Relaxed structures: W2Al3

In W2Al3, every Al atom was replaced by Si or Ge. Each began in the structure of W2Al3, and the atoms and the lattice relaxed within its symmetry.

W2Al3 (I4/mmm), relaxed in r2SCAN (our DFT code):
{"group": "I4/mmm", "cell": {"a": 3.337, "c": 13.76}, "sites": [["Al", "2a", 0, 0, 0], ["Al", "4e", 0, 0, 0.1962], ["W", "4e", 0, 0, 0.4071]]}

W2Si3 (I4/mmm), relaxed in r2SCAN (our DFT code):
{"group": "I4/mmm", "cell": {"a": 3.158, "c": 13.704}, "sites": [["Si", "2a", 0, 0, 0], ["Si", "4e", 0, 0, 0.2004], ["W", "4e", 0, 0, 0.3945]]}

W2Si3 (I4/mmm), relaxed in PBEsol (our DFT code):
{"group": "I4/mmm", "cell": {"a": 3.149, "c": 13.733}, "sites": [["Si", "2a", 0, 0, 0], ["Si", "4e", 0, 0, 0.2005], ["W", "4e", 0, 0, 0.3946]]}

W2Si3 (I4/mmm), relaxed in LDA (VASP):
{"group": "I4/mmm", "cell": {"a": 3.138, "c": 13.695}, "sites": [["Si", "2a", 0, 0, 0], ["Si", "4e", 0, 0, 0.2004], ["W", "4e", 0, 0, 0.3946]]}

W2Si3 (I4/mmm), held on the lattice of W2Al3, relaxed in r2SCAN (our DFT code):
{"group": "I4/mmm", "cell": {"a": 3.337, "c": 13.758}, "sites": [["Si", "2a", 0, 0, 0], ["Si", "4e", 0, 0, 0.198], ["W", "4e", 0, 0, 0.395]]}

W2Si3 (I4/mmm), held on the lattice of W2Al3, relaxed in PBEsol (our DFT code):
{"group": "I4/mmm", "cell": {"a": 3.323, "c": 13.779}, "sites": [["Si", "2a", 0, 0, 0], ["Si", "4e", 0, 0, 0.1984], ["W", "4e", 0, 0, 0.3951]]}

W2Si3 (I4/mmm), held on the lattice of W2Al3, relaxed in LDA (VASP):
{"group": "I4/mmm", "cell": {"a": 3.305, "c": 13.69}, "sites": [["Si", "2a", 0, 0, 0], ["Si", "4e", 0, 0, 0.1983], ["W", "4e", 0, 0, 0.395]]}
